Relaxed structures: Sb2Se3

In a sheet of Sb2Se3, every Sb atom was replaced by As or Bi. Each began in the structure of Sb2Se3, and the atoms and the in-plane lattice relaxed within its symmetry.

A sheet of Bi2Se3, relaxed in PBE (VASP):
10
Lattice="0 4.1715 0 -10.5047 0 0 0 0 19.4341" pbc="T T F"
Se -1.817 3.129 6.649
Bi -0.331 1.043 7.849
Se -5.325 1.043 7.897
Bi -3.714 3.129 8.977
Se -8.802 3.129 9.231
Se -1.703 1.043 10.203
Bi -6.791 1.043 10.457
Se -5.18 3.129 11.537
Bi -10.174 3.129 11.585
Se -8.688 1.043 12.785

A sheet of As2Se3, held on the lattice of Sb2Se3, relaxed in PBE (VASP) (doubtful):
10
Lattice="0 4.0421 0 -10.4767 0 0 0 0 18.0508" pbc="T T F"
Se -1.968 3.032 6.484
Se -4.863 1.011 7.434
As -0.578 1.011 7.494
Se -8.876 3.032 8.404
As -3.62 3.032 8.503
As -6.857 1.011 9.547
Se -1.6 1.011 9.646
As -9.899 3.032 10.557
Se -5.614 3.032 10.617
Se -8.508 1.011 11.567
